Relaxed structures: V4Pt5Au

Films of V4Pt5Au with (110) faces were cut to different thicknesses. Each has the bulk's composition, and bare surfaces. The in-plane lattice was held at the bulk's, and all atoms relaxed.

V4Pt5Au (P4/mmm), relaxed in PBEsol:
{"group": "P4/mmm", "cell": {"a": 2.7, "c": 19.525}, "sites": [["Au", "1b", 0, 0, 0.5], ["Pt", "1c", 0.5, 0.5, 0], ["Pt", "2h", 0.5, 0.5, 0.1958], ["Pt", "2h", 0.5, 0.5, 0.3857], ["V", "2g", 0, 0, 0.0982], ["V", "2g", 0, 0, 0.2945]]}

The (110) surface of V4Pt5Au (P4/mmm), 3.8 Å film, relaxed in r2SCAN:
20
Lattice="19.7096 0 0 0 3.8358 0 0 0 14.9075" pbc="T T F"
Au 9.855 1.918 6.418
Pt 7.602 0 6.452
Pt 12.108 0 6.452
Pt 0 0 6.554
Pt 3.947 0 6.55
Pt 15.763 0 6.55
V 5.901 1.918 6.636
V 13.808 1.918 6.636
V 1.966 1.918 6.696
V 17.744 1.918 6.696
V 1.966 0 8.212
V 17.744 0 8.212
V 5.901 0 8.272
V 13.808 0 8.272
Pt 0 1.918 8.354
Pt 3.947 1.918 8.357
Pt 15.763 1.918 8.357
Au 9.855 0 8.49
Pt 7.602 1.918 8.455
Pt 12.108 1.918 8.455

The (110) surface of V4Pt5Au (P4/mmm), 3.8 Å film, relaxed in PBEsol:
20
Lattice="19.5259 0 0 0 3.8183 0 0 0 14.9075" pbc="T T F"
Au 9.763 1.909 6.418
Pt 7.584 0 6.476
Pt 11.942 0 6.476
Pt 0 0 6.565
Pt 3.92 0 6.56
Pt 15.606 0 6.56
V 5.862 1.909 6.643
V 13.664 1.909 6.643
V 1.953 1.909 6.694
V 17.573 1.909 6.694
V 1.953 0 8.214
V 17.573 0 8.214
V 5.862 0 8.264
V 13.664 0 8.264
Pt 0 1.909 8.342
Pt 3.92 1.909 8.347
Pt 15.606 1.909 8.347
Pt 7.584 1.909 8.432
Pt 11.942 1.909 8.432
Au 9.763 0 8.489

The (110) surface of V4Pt5Au (P4/mmm), 5.7 Å film, relaxed in r2SCAN:
30
Lattice="19.7096 0 0 0 3.8358 0 0 0 16.8149" pbc="T T F"
Pt 7.479 0 6.421
Pt 12.231 0 6.421
Au 9.855 1.918 6.362
Pt 0 0 6.56
Pt 3.808 0 6.554
Pt 15.901 0 6.554
V 1.925 1.918 6.633
V 5.877 1.918 6.617
V 13.833 1.918 6.617
V 17.784 1.918 6.633
V 1.949 0 8.407
V 5.799 0 8.407
Au 9.855 0 8.407
V 13.911 0 8.407
V 17.761 0 8.407
Pt 0 1.918 8.407
Pt 3.907 1.918 8.407
Pt 7.663 1.918 8.407
Pt 12.047 1.918 8.407
Pt 15.803 1.918 8.407
V 1.925 1.918 10.182
V 5.877 1.918 10.198
V 13.833 1.918 10.198
V 17.784 1.918 10.182
Pt 0 0 10.255
Pt 3.808 0 10.261
Pt 15.901 0 10.261
Pt 7.479 0 10.394
Pt 12.231 0 10.394
Au 9.855 1.918 10.453

The (110) surface of V4Pt5Au (P4/mmm), 5.7 Å film, relaxed in PBEsol:
30
Lattice="19.5259 0 0 0 3.8183 0 0 0 16.8149" pbc="T T F"
Au 9.763 1.909 6.358
Pt 7.485 0 6.457
Pt 12.041 0 6.457
Pt 0 0 6.574
Pt 3.812 0 6.57
Pt 15.714 0 6.57
V 1.926 1.909 6.643
V 5.841 1.909 6.615
V 13.685 1.909 6.615
V 17.6 1.909 6.643
V 1.938 0 8.407
V 5.776 0 8.407
Au 9.763 0 8.407
V 13.75 0 8.407
V 17.588 0 8.407
Pt 0 1.909 8.407
Pt 3.888 1.909 8.407
Pt 7.62 1.909 8.407
Pt 11.906 1.909 8.407
Pt 15.638 1.909 8.407
Pt 0 0 10.241
Pt 3.812 0 10.245
Pt 15.714 0 10.245
V 1.926 1.909 10.172
V 5.841 1.909 10.2
V 13.685 1.909 10.2
V 17.6 1.909 10.172
Pt 7.485 0 10.358
Pt 12.041 0 10.358
Au 9.763 1.909 10.457

The (110) surface of V4Pt5Au (P4/mmm), 7.6 Å film, relaxed in r2SCAN:
40
Lattice="19.7096 0 0 0 3.8358 0 0 0 18.7224" pbc="T T F"
Au 9.855 1.918 6.239
Pt 7.561 0 6.431
Pt 12.149 0 6.431
Pt 0 0 6.575
Pt 3.88 0 6.57
Pt 15.83 0 6.57
V 1.924 1.918 6.643
V 5.857 1.918 6.638
V 13.853 1.918 6.638
V 17.785 1.918 6.643
Au 9.855 0 8.303
V 1.95 0 8.351
V 5.82 0 8.379
V 13.89 0 8.379
V 17.759 0 8.351
Pt 0 1.918 8.419
Pt 3.886 1.918 8.416
Pt 7.655 1.918 8.387
Pt 12.055 1.918 8.387
Pt 15.823 1.918 8.416
Pt 0 0 10.304
Pt 3.886 0 10.306
Pt 7.655 0 10.336
Pt 12.055 0 10.336
Pt 15.823 0 10.306
V 5.82 1.918 10.343
V 13.89 1.918 10.343
V 1.95 1.918 10.371
Au 9.855 1.918 10.42
V 17.759 1.918 10.371
V 1.924 0 12.08
V 5.857 0 12.084
V 13.853 0 12.084
V 17.785 0 12.08
Pt 0 1.918 12.147
Pt 3.88 1.918 12.153
Pt 15.83 1.918 12.153
Pt 7.561 1.918 12.292
Pt 12.149 1.918 12.292
Au 9.855 0 12.484

The (110) surface of V4Pt5Au (P4/mmm), 7.6 Å film, relaxed in PBEsol:
40
Lattice="19.5259 0 0 0 3.8183 0 0 0 18.7224" pbc="T T F"
Au 9.763 1.909 6.268
Pt 7.531 0 6.461
Pt 11.995 0 6.461
Pt 0 0 6.595
Pt 3.857 0 6.588
Pt 15.669 0 6.588
V 5.82 1.909 6.643
V 13.706 1.909 6.643
V 1.919 1.909 6.657
V 17.607 1.909 6.657
Au 9.763 0 8.315
V 1.937 0 8.36
V 5.785 0 8.389
V 13.741 0 8.389
V 17.589 0 8.36
Pt 0 1.909 8.422
Pt 3.867 1.909 8.42
Pt 7.608 1.909 8.393
Pt 11.918 1.909 8.393
Pt 15.659 1.909 8.42
Pt 0 0 10.301
Pt 3.867 0 10.303
Pt 7.608 0 10.329
Pt 11.918 0 10.329
Pt 15.659 0 10.303
V 5.785 1.909 10.333
V 13.741 1.909 10.333
V 1.937 1.909 10.362
Au 9.763 1.909 10.407
V 17.589 1.909 10.362
V 1.919 0 12.066
V 5.82 0 12.08
V 13.706 0 12.08
V 17.607 0 12.066
Pt 0 1.909 12.128
Pt 3.857 1.909 12.134
Pt 15.669 1.909 12.134
Pt 7.531 1.909 12.261
Pt 11.995 1.909 12.261
Au 9.763 0 12.454
